Relaxed structures: LaZnSbO

The outermost plane of Sb on both faces of a (100) film of LaZnSbO was replaced by P, As or Bi. The film has 16 atoms in its cell. They relaxed, at the in-plane lattice that an earlier step gave it.

A (100) film of LaZnSbO, about 8 Å thick (on the ordered crystal's own axes), relaxed in PBEsol (VASP):
16
Lattice="4.1918 0 0 0 9.3965 0 0 0 19.2877" pbc="T T F"
Sb 0 2.921 6.28
La 0 8.375 6.719
O 2.096 9.233 6.699
Zn 2.096 4.306 6.787
Zn 0 4.533 8.517
Sb 2.096 6.358 8.491
La 2.096 1.235 8.582
O 0 0.042 8.657
O 2.096 9.355 10.631
La 0 8.162 10.705
Sb 0 3.038 10.797
Zn 2.096 4.863 10.771
Zn 0 5.09 12.501
O 0 0.164 12.589
La 2.096 1.022 12.569
Sb 2.096 6.476 13.008

A (100) film of LaZnSbO, about 8 Å thick (on the ordered crystal's own axes), with P for the outermost Sb, relaxed in PBEsol (VASP):
16
Lattice="4.1918 0 0 0 9.3965 0 0 0 19.7278" pbc="T T F"
La 0 8.455 6.935
O 2.096 9.32 6.912
P 0 2.957 7.027
Zn 2.096 4.065 6.988
Sb 2.096 6.305 8.532
La 2.096 1.275 8.834
O 0 0.043 8.895
Zn 0 4.532 8.858
O 2.096 9.354 10.833
Zn 2.096 4.865 10.87
La 0 8.122 10.894
Sb 0 3.092 11.196
Zn 0 5.331 12.74
P 2.096 6.439 12.701
O 0 0.076 12.815
La 2.096 0.942 12.793

A (100) film of LaZnSbO, about 8 Å thick (on the ordered crystal's own axes), with As for the outermost Sb, relaxed in PBEsol (VASP):
16
Lattice="4.1918 0 0 0 9.3965 0 0 0 19.7278" pbc="T T F"
As 0 2.922 6.85
La 0 8.442 6.933
O 2.096 9.302 6.916
Zn 2.096 4.151 6.988
Sb 2.096 6.325 8.587
La 2.096 1.266 8.831
Zn 0 4.526 8.819
O 0 0.047 8.89
O 2.096 9.35 10.838
Zn 2.096 4.87 10.909
La 0 8.13 10.897
Sb 0 3.071 11.141
Zn 0 5.245 12.74
O 0 0.095 12.812
La 2.096 0.955 12.795
As 2.096 6.474 12.877

A (100) film of LaZnSbO, about 8 Å thick (on the ordered crystal's own axes), with Bi for the outermost Sb, relaxed in PBEsol (VASP):
16
Lattice="4.1918 0 0 0 9.3965 0 0 0 19.7278" pbc="T T F"
Bi 0 2.934 6.325
O 2.096 9.178 6.912
Zn 2.096 4.364 7.023
La 0 8.289 6.968
Zn 0 4.531 8.675
La 2.096 1.208 8.77
Sb 2.096 6.361 8.789
O 0 0.03 8.868
Sb 0 3.036 10.939
O 2.096 9.366 10.86
La 0 8.188 10.958
Zn 2.096 4.865 11.053
Zn 0 5.032 12.705
O 0 0.219 12.816
La 2.096 1.108 12.76
Bi 2.096 6.462 13.403
